Relaxed structures: PdTe

In PdTe, every Te atom was replaced by Sb or Bi. Each began in the structure of PdTe, and the atoms and the lattice relaxed within its symmetry.

PdTe (P63/mmc), relaxed in PBE (Quantum ESPRESSO):
{"group": "P6_3/mmc", "cell": {"a": 4.232, "c": 5.742}, "sites": [["Pd", "2a", 0, 0, 0], ["Te", "2c", "1/3", "2/3", 0.25]]}

PdBi (P63/mmc), held on the lattice of PdTe, relaxed in PBE (Quantum ESPRESSO):
{"group": "P6_3/mmc", "cell": {"a": 4.232, "c": 5.742}, "sites": [["Bi", "2c", "1/3", "2/3", 0.25], ["Pd", "2a", 0, 0, 0]]}
